Relaxed structures: CoCuO3

One point defect at a time was put into CoCuO3: O vacancy; Co vacancy; Co-on-Cu antisite. The perfect cell has 40 atoms. Its lattice was held, and the atoms relaxed.

CoCuO3 (R-3), relaxed in r2SCAN:
{"group": "R-3", "cell": {"a": 4.832, "c": 13.283}, "sites": [["Co", "6c", 0, 0, 0.3431], ["Cu", "6c", 0, 0, 0.1424], ["O", "18f", 0.0186, 0.3138, 0.255]]}

A neutral Co vacancy in CoCuO3 (R-3), 40-atom cell, spin-polarized, relaxed in r2SCAN:
{"group": "R3", "cell": {"a": 9.664, "c": 13.283}, "sites": [["Co", "3a", 0, 0, 0.3424], ["Co", "9b", 0.0016, 0.5007, 0.6562], ["Co", "9b", 0.0098, 0.5067, 0.3435], ["Cu", "3a", 0, 0, 0.1423], ["Cu", "3a", 0, 0, 0.8414], ["Cu", "9b", 0.0036, 0.5043, 0.1459], ["Cu", "9b", 0.1613, 0.3335, 0.1896], ["O", "9b", 0.0065, 0.3488, 0.743], ["O", "9b", 0.0106, 0.8254, 0.0776], ["O", "9b", 0.0119, 0.6766, 0.5908], ["O", "9b", 0.0151, 0.8409, 0.7551], ["O", "9b", 0.024, 0.1878, 0.5841], ["O", "9b", 0.1565, 0.0096, 0.2536], ["O", "9b", 0.1633, 0.4841, 0.587], ["O", "9b", 0.1773, 0.6887, 0.0791]]}

A neutral Co vacancy in CoCuO3 (R-3), 40-atom cell, spin-polarized, relaxed in PBEsol (doubtful):
{"group": "R3", "cell": {"a": 9.652, "c": 13.278}, "sites": [["Co", "3a", 0, 0, 0.3444], ["Co", "9b", 0.0022, 0.4997, 0.6572], ["Co", "9b", 0.0102, 0.5079, 0.3435], ["Cu", "3a", 0, 0, 0.141], ["Cu", "3a", 0, 0, 0.8396], ["Cu", "9b", 0.0002, 0.5035, 0.1457], ["Cu", "9b", 0.1632, 0.3346, 0.1932], ["O", "9b", 0.0033, 0.3212, 0.0761], ["O", "9b", 0.0037, 0.8395, 0.7481], ["O", "9b", 0.0104, 0.8226, 0.0791], ["O", "9b", 0.0139, 0.672, 0.5912], ["O", "9b", 0.0298, 0.1928, 0.5806], ["O", "9b", 0.1577, 0.0102, 0.2561], ["O", "9b", 0.1621, 0.4865, 0.5884], ["O", "9b", 0.1776, 0.1531, 0.4135]]}

A neutral Co-on-Cu antisite in CoCuO3 (R-3), 40-atom cell, spin-polarized, relaxed in r2SCAN:
{"group": "R3", "cell": {"a": 9.664, "c": 13.283}, "sites": [["Co", "3a", 0, 0, 0.3424], ["Co", "3a", 0, 0, 0.6564], ["Co", "3a", 0, 0, 0.8495], ["Co", "9b", 0.0014, 0.5017, 0.6565], ["Co", "9b", 0.1669, 0.3344, 0.6771], ["Cu", "3a", 0, 0, 0.1441], ["Cu", "9b", 0.0003, 0.4995, 0.8553], ["Cu", "9b", 0.001, 0.5005, 0.1454], ["O", "9b", 0.0072, 0.8552, 0.7492], ["O", "9b", 0.0083, 0.3528, 0.7447], ["O", "9b", 0.0107, 0.8254, 0.079], ["O", "9b", 0.0174, 0.6785, 0.5889], ["O", "9b", 0.019, 0.1786, 0.5882], ["O", "9b", 0.1567, 0.009, 0.254], ["O", "9b", 0.1663, 0.4883, 0.5859], ["O", "9b", 0.1744, 0.6855, 0.0783]]}

A neutral Co-on-Cu antisite in CoCuO3 (R-3), 40-atom cell, spin-polarized, relaxed in PBEsol (doubtful):
{"group": "R3", "cell": {"a": 9.652, "c": 13.278}, "sites": [["Co", "3a", 0, 0, 0.3423], ["Co", "3a", 0, 0, 0.6566], ["Co", "3a", 0, 0, 0.8515], ["Co", "9b", 0.0017, 0.5021, 0.6567], ["Co", "9b", 0.1664, 0.3341, 0.6769], ["Cu", "3a", 0, 0, 0.1418], ["Cu", "9b", 0.0002, 0.4995, 0.8586], ["Cu", "9b", 0.0013, 0.4997, 0.1421], ["O", "9b", 0.0089, 0.8567, 0.7487], ["O", "9b", 0.0091, 0.823, 0.0784], ["O", "9b", 0.0101, 0.3223, 0.0772], ["O", "9b", 0.0185, 0.6775, 0.5898], ["O", "9b", 0.0198, 0.1771, 0.5893], ["O", "9b", 0.1586, 0.0116, 0.2548], ["O", "9b", 0.1655, 0.489, 0.5856], ["O", "9b", 0.176, 0.1559, 0.4111]]}
